Relaxed structures: Pt8Pd

Films of Pt8Pd with (110) faces were cut to different thicknesses. Each has the bulk's composition, and bare surfaces. Indices refer to the conventional cell of the ordered crystal (I4/mmm). On the cubic axes of the simpler crystal in which Pd and Pt aren't told apart, (110) is of the type {100}. The in-plane lattice was held at the bulk's, and all atoms relaxed.

Pt8Pd (I4/mmm), relaxed in PBEsol:
{"group": "I4/mmm", "cell": {"a": 8.298, "c": 3.912}, "sites": [["Pd", "2a", 0, 0, 0], ["Pt", "8h", 0.1664, 0.1664, 0.5], ["Pt", "8i", 0, 0.3327, 0]]}

The (110) surface of Pt8Pd (I4/mmm), 5.9 Å film, relaxed in r2SCAN:
9
Lattice="3.9369 0 0 -1.9684 5.9009 0 0 0 16.9058" pbc="T T F"
Pt 0 0 6.553
Pt 1.968 1.974 6.56
Pt 0 3.927 6.56
Pd 1.968 0 8.453
Pt 0 1.943 8.453
Pt 1.968 3.958 8.453
Pt 1.968 1.974 10.346
Pt 0 3.927 10.346
Pt 0 0 10.353

The (110) surface of Pt8Pd (I4/mmm), 5.9 Å film, relaxed in PBEsol:
9
Lattice="3.9121 0 0 -1.956 5.8677 0 0 0 16.9058" pbc="T T F"
Pt 0 0 6.561
Pt 1.956 1.959 6.569
Pt 0 3.908 6.569
Pd 1.956 0 8.453
Pt 0 1.936 8.453
Pt 1.956 3.932 8.453
Pt 0 0 10.345
Pt 1.956 1.959 10.336
Pt 0 3.908 10.336

The (110) surface of Pt8Pd (I4/mmm), 11.7 Å film, relaxed in r2SCAN:
18
Lattice="3.9369 0 0 -1.9684 5.9009 0 0 0 22.7745" pbc="T T F"
Pt 0 0 6.534
Pt 1.968 1.965 6.537
Pt 0 3.936 6.537
Pt 0 1.958 8.444
Pt 1.968 3.943 8.444
Pd 1.968 0 8.451
Pt 0 0 10.403
Pt 1.968 1.965 10.399
Pt 0 3.935 10.399
Pt 1.968 0 12.372
Pt 0 1.965 12.375
Pt 1.968 3.935 12.375
Pd 0 0 14.323
Pt 1.968 1.958 14.331
Pt 0 3.943 14.331
Pt 1.968 0 16.241
Pt 0 1.965 16.237
Pt 1.968 3.936 16.237

The (110) surface of Pt8Pd (I4/mmm), 11.7 Å film, relaxed in PBEsol:
18
Lattice="3.9121 0 0 -1.956 5.8677 0 0 0 22.7745" pbc="T T F"
Pt 0 0 6.562
Pt 1.956 1.952 6.563
Pt 0 3.916 6.563
Pd 1.956 0 8.468
Pt 0 1.949 8.458
Pt 1.956 3.919 8.458
Pt 0 0 10.408
Pt 1.956 1.954 10.405
Pt 0 3.913 10.405
Pt 1.956 0 12.366
Pt 0 1.954 12.369
Pt 1.956 3.913 12.369
Pd 0 0 14.306
Pt 1.956 1.949 14.316
Pt 0 3.919 14.316
Pt 1.956 0 16.212
Pt 0 1.952 16.212
Pt 1.956 3.916 16.212

The (110) surface of Pt8Pd (I4/mmm), 17.6 Å film, relaxed in r2SCAN:
27
Lattice="3.9369 0 0 -1.9684 5.9009 0 0 0 28.6432" pbc="T T F"
Pt 0 0 6.519
Pt 1.968 1.967 6.529
Pt 0 3.934 6.529
Pd 1.968 0 8.436
Pt 0 1.953 8.433
Pt 1.968 3.948 8.433
Pt 0 0 10.387
Pt 1.968 1.965 10.379
Pt 0 3.935 10.379
Pt 1.968 0 12.36
Pt 0 1.961 12.352
Pt 1.968 3.94 12.352
Pd 0 0 14.322
Pt 1.968 1.967 14.322
Pt 0 3.934 14.322
Pt 1.968 0 16.283
Pt 0 1.961 16.292
Pt 1.968 3.94 16.292
Pt 0 0 18.256
Pt 1.968 1.965 18.265
Pt 0 3.935 18.265
Pd 1.968 0 20.207
Pt 0 1.953 20.21
Pt 1.968 3.948 20.21
Pt 0 0 22.125
Pt 1.968 1.967 22.114
Pt 0 3.934 22.114

The (110) surface of Pt8Pd (I4/mmm), 17.6 Å film, relaxed in PBEsol:
27
Lattice="3.9121 0 0 -1.956 5.8677 0 0 0 28.6432" pbc="T T F"
Pt 0 0 6.561
Pt 1.956 1.953 6.569
Pt 0 3.914 6.569
Pd 1.956 0 8.468
Pt 0 1.945 8.462
Pt 1.956 3.923 8.462
Pt 0 0 10.409
Pt 1.956 1.954 10.402
Pt 0 3.914 10.402
Pt 1.956 0 12.37
Pt 0 1.951 12.364
Pt 1.956 3.916 12.364
Pd 0 0 14.322
Pt 1.956 1.956 14.322
Pt 0 3.912 14.322
Pt 1.956 0 16.273
Pt 0 1.951 16.279
Pt 1.956 3.916 16.279
Pt 0 0 18.234
Pt 1.956 1.954 18.242
Pt 0 3.914 18.242
Pd 1.956 0 20.175
Pt 0 1.945 20.181
Pt 1.956 3.923 20.181
Pt 0 0 22.082
Pt 1.956 1.953 22.074
Pt 0 3.914 22.074
